Relaxed structures: Al2PAs

In strained Al2PAs, one Al atom in 14 (next to 3 As and 1 P) was replaced by Zn, Ge or Pb. All runs used one cell of 28 atoms, in which the atoms and the lattice normal to the strained plane relaxed.

Zn substituting for Al (next to 3 As and 1 P) in Al2PAs (R3m), under -1% of biaxial strain in the (0001) plane ({111} on the underlying cubic axes), 1 in 14, relaxed in PBEsol (VASP):
{"group": "R3", "cell": {"a": 10.324, "c": 19.514}, "sites": [["Al", "3a", 0, 0, 0.9315], ["Al", "9b", 0.0481, 0.8093, 0.5973], ["Al", "9b", 0.0481, 0.8082, 0.0921], ["Al", "9b", 0.1441, 0.4264, 0.425], ["Al", "9b", 0.1442, 0.4306, 0.9307], ["As", "3a", 0, 0, 0.8051], ["As", "9b", 0.0464, 0.8121, 0.472], ["As", "9b", 0.1419, 0.4272, 0.8046], ["P", "3a", 0, 0, 0.3029], ["P", "9b", 0.0485, 0.8099, 0.9708], ["P", "9b", 0.1431, 0.4283, 0.3037], ["Zn", "3a", 0, 0, 0.4219]]}

Ge substituting for Al (next to 3 As and 1 P) in Al2PAs (R3m), under -1% of biaxial strain in the (0001) plane ({111} on the underlying cubic axes), 1 in 14, relaxed in PBEsol (VASP):
{"group": "R3", "cell": {"a": 10.324, "c": 19.465}, "sites": [["Al", "3a", 0, 0, 0.9301], ["Al", "9b", 0.0471, 0.8104, 0.5984], ["Al", "9b", 0.05, 0.8133, 0.0911], ["Al", "9b", 0.1415, 0.4292, 0.4247], ["Al", "9b", 0.1424, 0.427, 0.931], ["As", "3a", 0, 0, 0.8041], ["As", "9b", 0.0474, 0.8077, 0.4716], ["As", "9b", 0.1449, 0.4279, 0.8051], ["Ge", "3a", 0, 0, 0.4263], ["P", "3a", 0, 0, 0.3041], ["P", "9b", 0.0467, 0.8093, 0.9698], ["P", "9b", 0.1422, 0.428, 0.3035]]}

Pb substituting for Al (next to 3 As and 1 P) in Al2PAs (R3m), under -1% of biaxial strain in the (0001) plane ({111} on the underlying cubic axes), 1 in 14, spin-polarized, relaxed in PBEsol (VASP):
{"group": "R3", "cell": {"a": 10.324, "c": 19.767}, "sites": [["Al", "3a", 0, 0, 0.9308], ["Al", "9b", 0.0446, 0.8108, 0.0927], ["Al", "9b", 0.0491, 0.8085, 0.6002], ["Al", "9b", 0.14, 0.424, 0.9276], ["Al", "9b", 0.1437, 0.4324, 0.4238], ["As", "3a", 0, 0, 0.8049], ["As", "9b", 0.0535, 0.7913, 0.4772], ["As", "9b", 0.1386, 0.4269, 0.8035], ["P", "3a", 0, 0, 0.2879], ["P", "9b", 0.0492, 0.8114, 0.9724], ["P", "9b", 0.1431, 0.4274, 0.3037], ["Pb", "3a", 0, 0, 0.4237]]}
